Relaxed structures: In2ClBr

In In2ClBr, every In atom was replaced by Cu, Ag, Au or Tl. Each began in the structure of In2ClBr, and the atoms and the lattice relaxed within its symmetry.

Tl2ClBr (Amm2), unstable to distortion according to a learned potential, relaxed in PBEsol (VASP):
{"group": "Amm2", "cell": {"a": 4.772, "b": 4.281, "c": 11.995}, "sites": [["Br", "2b", 0.5, 0, 0.1351], ["Cl", "2a", 0, 0, 0.86], ["Tl", "2a", 0, 0, 0.6136], ["Tl", "2b", 0.5, 0, 0.3913]]}

Ag2ClBr (Amm2), held on the lattice of In2ClBr, relaxed in PBEsol (VASP):
{"group": "Amm2", "cell": {"a": 4.438, "b": 4.387, "c": 11.91}, "sites": [["Ag", "2a", 0, 0, 0.6549], ["Ag", "2b", 0.5, 0, 0.3498], ["Br", "2b", 0.5, 0, 0.1309], ["Cl", "2a", 0, 0, 0.8644]]}
